Relaxed structures: Sr5Si3

Biaxial strain was applied to Sr5Si3 in the (001) plane. Positive strain is tensile. The atoms and the rest of the lattice relaxed, so that the only stress is the imposed one.

Sr5Si3 (I4/mcm), relaxed in r2SCAN (VASP):
{"group": "I4/mcm", "cell": {"a": 8.091, "c": 15.811}, "sites": [["Si", "4a", 0, 0, 0.25], ["Si", "8h", 0.1073, 0.3927, 0.5], ["Sr", "4c", 0, 0, 0], ["Sr", "16l", 0.1811, 0.3189, 0.1398]]}

Sr5Si3 (I4/mcm), +0.5% biaxial strain in the (001) plane, relaxed in PBEsol (GPAW):
{"group": "I4/mcm", "cell": {"a": 8.013, "c": 15.582}, "sites": [["Si", "4a", 0, 0, 0.25], ["Si", "8h", 0.1078, 0.3922, 0.5], ["Sr", "4c", 0, 0, 0], ["Sr", "16l", 0.1796, 0.3204, 0.1417]]}

Sr5Si3 (I4/mcm), +0.5% biaxial strain in the (001) plane, relaxed in PBE (SIESTA):
{"group": "I4/mcm", "cell": {"a": 8.135, "c": 15.753}, "sites": [["Si", "4a", 0, 0, 0.25], ["Si", "8h", 0.108, 0.392, 0.5], ["Sr", "4c", 0, 0, 0], ["Sr", "16l", 0.1794, 0.3206, 0.1419]]}

Sr5Si3 (I4/mcm), +1% biaxial strain in the (001) plane, relaxed in PBEsol (GPAW):
{"group": "I4/mcm", "cell": {"a": 8.053, "c": 15.512}, "sites": [["Si", "4a", 0, 0, 0.25], ["Si", "8h", 0.1076, 0.3924, 0.5], ["Sr", "4c", 0, 0, 0], ["Sr", "16l", 0.1797, 0.3203, 0.1415]]}

Sr5Si3 (I4/mcm), +1% biaxial strain in the (001) plane, relaxed in PBE (SIESTA):
{"group": "I4/mcm", "cell": {"a": 8.175, "c": 15.682}, "sites": [["Si", "4a", 0, 0, 0.25], ["Si", "8h", 0.1079, 0.3921, 0.5], ["Sr", "4c", 0, 0, 0], ["Sr", "16l", 0.1795, 0.3205, 0.1417]]}

Sr5Si3 (I4/mcm), +1.5% biaxial strain in the (001) plane, relaxed in PBEsol (GPAW):
{"group": "I4/mcm", "cell": {"a": 8.092, "c": 15.439}, "sites": [["Si", "4a", 0, 0, 0.25], ["Si", "8h", 0.1074, 0.3926, 0.5], ["Sr", "4c", 0, 0, 0], ["Sr", "16l", 0.1798, 0.3202, 0.1413]]}

Sr5Si3 (I4/mcm), +1.5% biaxial strain in the (001) plane, relaxed in r2SCAN (VASP):
{"group": "I4/mcm", "cell": {"a": 8.21, "c": 15.606}, "sites": [["Si", "4a", 0, 0, 0.25], ["Si", "8h", 0.1068, 0.3932, 0.5], ["Sr", "4c", 0, 0, 0], ["Sr", "16l", 0.1816, 0.3184, 0.139]]}

Sr5Si3 (I4/mcm), +1.5% biaxial strain in the (001) plane, relaxed in PBE (SIESTA):
{"group": "I4/mcm", "cell": {"a": 8.216, "c": 15.612}, "sites": [["Si", "4a", 0, 0, 0.25], ["Si", "8h", 0.1077, 0.3923, 0.5], ["Sr", "4c", 0, 0, 0], ["Sr", "16l", 0.1795, 0.3205, 0.1416]]}

Sr5Si3 (I4/mcm), +1.5% biaxial strain in the (001) plane, other dimensions held, relaxed in PBEsol (GPAW):
{"group": "I4/mcm", "cell": {"a": 8.092, "c": 15.65}, "sites": [["Si", "4a", 0, 0, 0.25], ["Si", "8h", 0.1074, 0.3926, 0.5], ["Sr", "4c", 0, 0, 0], ["Sr", "16l", 0.18, 0.32, 0.141]]}

Sr5Si3 (I4/mcm), +1.5% biaxial strain in the (001) plane, other dimensions held, relaxed in PBE (SIESTA):
{"group": "I4/mcm", "cell": {"a": 8.216, "c": 15.823}, "sites": [["Si", "4a", 0, 0, 0.25], ["Si", "8h", 0.1077, 0.3923, 0.5], ["Sr", "4c", 0, 0, 0], ["Sr", "16l", 0.1796, 0.3204, 0.1413]]}
